Y2CoGa3 (Cm)

Y2CoGa3 was built from Y2CoSn3 (Cm) by replacing Sn by Ga.

The DFT code relaxed the cell in r2SCAN, with the DFT code's soft PAW datasets, plane waves to 500 eV, Gaussian smearing of 0.1 eV. A copy was also relaxed with the hybrid HSE06.

Computing times, on virtual CPUs of a shared AMD EPYC server
Method | k-points | One run
r2SCAN | 10×10×7 | 3.6 min on 1 CPU
r2SCAN+rVV10 | 10×10×7 | 2 min on 1 CPU
HSE06 | 8×8×6 | 1.7 min on 6 CPUs
PBEsol+DMFT (w2dynamics) | 10×10×10 | not given
One run is the wall time to compute the 6-atom cell from scratch, at fixed geometry with those k-points, plus any analysis of its bands, orbitals and charges, which differs between methods. DMFT's k-points and times are for primitive cells, which can have fewer atoms, and one run covers its bands and all the iterations of its loop.

The properties listed below are for a state with no moment on Co. The plasma energy is the unscreened one, from the bands' slopes on the Fermi surface, which was sampled on a fine grid of its own, and not on the k-mesh. It is not the plasmon's energy, which is shifted by transitions between bands. Among metals that have been measured, Drude fits to optical data mostly come within 10% of such values for simple and noble metals. They are up to about 40% lower for transition metals and their compounds, and lower still for strongly correlated ones. The mean over directions is a root mean square. The resistivity is only the part that phonons cause in a perfect, ordered crystal, by the Boltzmann equation with harmonic phonons and no thermal expansion. In tests, half of 74 compounds measured 1.1 to 2 times r2SCAN's value, or 1.2 to 2.1 times PBEsol's, in part from their defects. A quarter measured more, carbides often several times as much, and a few about a third less than was computed. With a mean free path under about 3 nm a real metal's resistivity begins to saturate. That is left out, and may be why PBEsol puts titanium's and vanadium's about 25% high. Vanadium's is 60% high in r2SCAN, which makes its coupling too strong. The mean over directions is the inverse of the mean conductivity, and is near a polycrystal's value. HSE06 tends to make a metal's bands too wide and its moments too large, so a GGA is often nearer to measurement.

The crystal is monoclinic (Cm). Its primitive cell in extended XYZ format, in Å:
6
Lattice="5.1563 -2.1081 -0.211 5.1563 2.1081 -0.211 -4.5489 0 5.4285" pbc="T T T"
Co 4.372 0 2.046
Y 10.193 0 -0.319
Y 7.37 0 1.915
Ga 2.688 0 4.133
Ga 2.958 0 0.073
Ga 0.08 0 3.102

At 0 K, r2SCAN finds no imaginary vibration in a supercell of 108 atoms.

Method | Formation energy (eV/atom) | Volume per atom (Å³) | Resistivity from phonons at 300 K (mean over directions), in μΩ cm | Drude plasma energy (mean over directions), in eV
r2SCAN | −0.578 | 18.99 | 69.8 | 3.40
HSE06 | −0.507 | 19.04 | n/a | n/a

It has no band gap in r2SCAN, and the states at the Fermi level are mainly Y d, Co d and Ga p. It has none in HSE06 either. Dynamical mean-field theory (PBEsol+DMFT in w2dynamics; U = 7.3 eV and J = 0.88 eV on Co d) describes the paramagnet at 600 K. Such results depend on U and J. The paramagnet is a Fermi liquid. It has a mass enhancement of 1.2 and no large unscreened d moment.